Relaxed structures: In3P2Sb

Films of In3P2Sb with (100) faces were cut to different thicknesses. Each has the bulk's composition, and bare surfaces. Indices refer to the conventional cell of the ordered crystal (I-4m2). On the cubic axes of the simpler crystal in which P and Sb aren't told apart, (100) is of the type {110}. The in-plane lattice was held at the bulk's, and all atoms relaxed.

The (100) surface of In3P2Sb (I-4m2), 4.3 Å film, relaxed in PBEsol (VASP):
12
Lattice="4.3178 0 0 0 18.2032 0 0 0 15.1584" pbc="T T F"
Sb 2.159 17.948 5.194
In 0 16.841 6.53
P 2.159 6.09 6.784
P 2.159 11.657 6.947
In 2.159 1.732 7.143
In 0 4.892 7.385
In 2.159 13.993 7.773
In 0 10.833 8.015
P 0 2.556 8.211
P 0 15.192 8.374
In 2.159 7.74 8.629
Sb 0 8.847 9.965

The (100) surface of In3P2Sb (I-4m2), 6.5 Å film, relaxed in PBEsol (VASP):
18
Lattice="4.3178 0 0 0 18.2032 0 0 0 17.3168" pbc="T T F"
Sb 2.159 0.07 6.068
P 2.159 12.333 6.347
P 2.159 5.902 6.353
In 0 4.672 6.926
In 0 11.076 6.857
In 0 16.782 6.908
In 2.159 1.318 8.658
P 0 2.793 8.658
In 2.159 7.079 8.658
Sb 0 8.887 8.658
In 2.159 13.489 8.658
P 0 14.941 8.658
In 0 4.672 10.391
In 0 16.782 10.409
In 0 11.076 10.46
P 2.159 5.902 10.964
P 2.159 12.333 10.97
Sb 2.159 0.07 11.249

The (100) surface of In3P2Sb (I-4m2), 8.6 Å film, relaxed in PBEsol (VASP):
24
Lattice="4.3178 0 0 0 18.2032 0 0 0 19.4752" pbc="T T F"
P 2.159 5.792 6.202
Sb 2.159 18.122 6.156
P 2.159 12.549 6.382
In 0 11.294 6.884
In 0 4.678 6.983
In 0 16.783 7.25
In 2.159 7.265 8.28
Sb 0 9.013 8.486
In 2.159 1.422 8.555
P 0 2.853 8.725
In 2.159 13.572 8.723
P 0 14.977 8.995
P 2.159 5.876 10.481
P 2.159 11.955 10.75
In 0 4.47 10.752
In 0 10.524 10.92
Sb 2.159 18.114 10.989
In 0 16.366 11.195
In 2.159 7.682 12.225
In 2.159 13.779 12.492
In 2.159 2.193 12.591
P 0 3.448 13.093
Sb 0 9.021 13.319
P 0 14.893 13.273
